Relaxed structures: Mg2GeSiO6

In Mg2GeSiO6, every Ge atom was replaced by Sn or Hf. Each began in the structure of Mg2GeSiO6, and the atoms and the lattice relaxed within its symmetry.

Mg2SnSiO6 (Cc), held on the lattice of Mg2GeSiO6, relaxed in PBEsol (VASP):
{"group": "Cc", "cell": {"a": 9.514, "b": 8.908, "c": 5.087, "beta": 101.92}, "sites": [["Mg", "4a", 0.0038, 0.0843, 0.7407], ["Mg", "4a", 0.4934, 0.238, 0.7419], ["O", "4a", 0.1212, 0.4221, 0.1591], ["O", "4a", 0.1274, 0.0981, 0.1181], ["O", "4a", 0.1275, 0.2229, 0.5903], ["O", "4a", 0.3556, 0.0569, 0.9142], ["O", "4a", 0.3897, 0.2324, 0.3432], ["O", "4a", 0.3921, 0.4146, 0.8587], ["Si", "4a", 0.3015, 0.0884, 0.2065], ["Sn", "4a", 0.1878, 0.3836, 0.8272]]}
